Computed properties of Sc2Ni11AuIn2 (I4/mmm)

Sc2Ni11AuIn2 was built from ScPt6In (P4/mmm) by replacing 8.33% of the Pt by Au in an ordered pattern, then replacing Pt by Ni.

Structure relaxed by PBEsol in the program VASP. Also run on that structure: r2SCAN (VASP) and MGGAC (VASP). Relaxed separately: the machine-learned potential PET-OMat-S.

Computing times, on virtual CPUs of a shared Intel Xeon server
Method | k-points | One run
PBEsol (VASP) | 6×6×6 | 3.2 min on 12 CPUs
r2SCAN (VASP) | 6×6×6 | 9.2 min on 16 CPUs
MGGAC (VASP) | 6×6×6 | 7.5 min on 16 CPUs
PET-OMat-S | n/a | under 1 s on 1 CPU
One run is the wall time to compute the 16-atom cell from scratch, at fixed geometry with those k-points, plus any analysis of its bands, orbitals and charges, which differs between methods.

MGGAC is a meta-GGA whose exchange comes from a model hole and depends on the kinetic energy density alone. The density of states is a broadened average over interpolated bands, and can be 20% or more from the value at the Fermi level itself. The spins were started parallel, and another order may lie lower.

data_Sc2Ni11AuIn2
_symmetry_space_group_name_H-M 'I4/mmm'
_symmetry_Int_Tables_number 139
_cell_length_a 5.326
_cell_length_b 5.326
_cell_length_c 14.411
_cell_angle_alpha 90
_cell_angle_beta 90
_cell_angle_gamma 90
loop_
_atom_site_label
_atom_site_fract_x
_atom_site_fract_y
_atom_site_fract_z
Sc1 0 0.5 0
In1 0 0.5 0.25
Au1 0 0 0
Ni1 0 0 0.5
Ni2 0 0 0.2471
Ni3 0.2579 0.2579 0.1269

Property | Method and value
Formation energy (eV/atom) | PBEsol gives −0.273, PET-OMat-S gives −0.244
Spin moment per atom (μB) | PBEsol gives 0.08, r2SCAN gives 0.12, MGGAC gives 0.14
Volume per atom (Å³) | PBEsol gives 12.77, PET-OMat-S gives 13.31
Bulk modulus (GPa) | PET-OMat-S gives 149
Density of states within 0.4 eV of E_F (states/eV per atom) | PBEsol gives 1.02, r2SCAN gives 0.66, MGGAC gives 0.56

It has no band gap in PBEsol, and the states at the Fermi level are mainly Ni d. r2SCAN-L in the program VASP has no result, as it failed a test of convergence.

At 0 K, PET-OMat-S finds no imaginary vibration in a supercell of 64 atoms.